Relaxed structures: Mg2GeSiN4

One point defect at a time was put into Mg2GeSiN4: Mg vacancy (site 2 of 2); Si vacancy. The perfect cell has 40 atoms. Its lattice was held, and the atoms relaxed.

A neutral Mg vacancy (site 2 of 2) in Mg2GeSiN4 (I-4), 40-atom cell, spin-polarized, relaxed in r2SCAN (VASP):
{"group": "I-4", "cell": {"a": 10.359, "c": 8.286}, "sites": [["Ge", "2d", 0, 0.5, 0.75], ["Ge", "8g", 0.1003, 0.8025, 0.2468], ["Mg", "2b", 0, 0, 0.5], ["Mg", "8g", 0.0958, 0.3036, 0.0072], ["Mg", "8g", 0.1006, 0.7985, 0.7484], ["N", "8g", 0.0335, 0.1348, 0.12], ["N", "8g", 0.0382, 0.6792, 0.3875], ["N", "8g", 0.0646, 0.6321, 0.8799], ["N", "8g", 0.0671, 0.1646, 0.6194], ["N", "8g", 0.2322, 0.7382, 0.1179], ["Si", "2a", 0, 0, 0], ["Si", "8g", 0.1023, 0.3001, 0.5003]]}

A neutral Mg vacancy (site 2 of 2) in Mg2GeSiN4 (I-4), 40-atom cell, spin-polarized, relaxed in PBEsol (VASP):
{"group": "I-4", "cell": {"a": 10.405, "c": 8.25}, "sites": [["Ge", "2d", 0, 0.5, 0.75], ["Ge", "8g", 0.1003, 0.8025, 0.247], ["Mg", "2b", 0, 0, 0.5], ["Mg", "8g", 0.0958, 0.3037, 0.0075], ["Mg", "8g", 0.1006, 0.7983, 0.7482], ["N", "8g", 0.0334, 0.1348, 0.1203], ["N", "8g", 0.0385, 0.6794, 0.3875], ["N", "8g", 0.0644, 0.6319, 0.8797], ["N", "8g", 0.0672, 0.1645, 0.6194], ["N", "8g", 0.2319, 0.7386, 0.1179], ["Si", "2a", 0, 0, 0], ["Si", "8g", 0.1021, 0.3002, 0.5001]]}

A neutral Si vacancy in Mg2GeSiN4 (I-4), 40-atom cell, spin-polarized, relaxed in r2SCAN (VASP):
{"group": "I-4", "cell": {"a": 10.359, "c": 8.286}, "sites": [["Ge", "2c", 0, 0.5, 0.25], ["Ge", "8g", 0.1021, 0.7936, 0.7602], ["Mg", "2a", 0, 0, 0], ["Mg", "2d", 0, 0.5, 0.75], ["Mg", "8g", 0.0952, 0.7981, 0.2414], ["Mg", "8g", 0.0988, 0.2986, 0.4917], ["N", "8g", 0.0371, 0.6615, 0.89], ["N", "8g", 0.0422, 0.1594, 0.6489], ["N", "8g", 0.0645, 0.6344, 0.3753], ["N", "8g", 0.0718, 0.1648, 0.115], ["N", "8g", 0.2303, 0.7352, 0.6221], ["Si", "8g", 0.1018, 0.3027, 0.0007]]}

A neutral Si vacancy in Mg2GeSiN4 (I-4), 40-atom cell, spin-polarized, relaxed in PBEsol (VASP):
{"group": "I-4", "cell": {"a": 10.405, "c": 8.25}, "sites": [["Ge", "2c", 0, 0.5, 0.25], ["Ge", "8g", 0.101, 0.7938, 0.7606], ["Mg", "2a", 0, 0, 0], ["Mg", "2d", 0, 0.5, 0.75], ["Mg", "8g", 0.0949, 0.7986, 0.241], ["Mg", "8g", 0.0986, 0.2976, 0.492], ["N", "8g", 0.0375, 0.6612, 0.8909], ["N", "8g", 0.0423, 0.1593, 0.6499], ["N", "8g", 0.0642, 0.6344, 0.3748], ["N", "8g", 0.0723, 0.1646, 0.1144], ["N", "8g", 0.2295, 0.7353, 0.6228], ["Si", "8g", 0.1017, 0.3029, 0.0008]]}
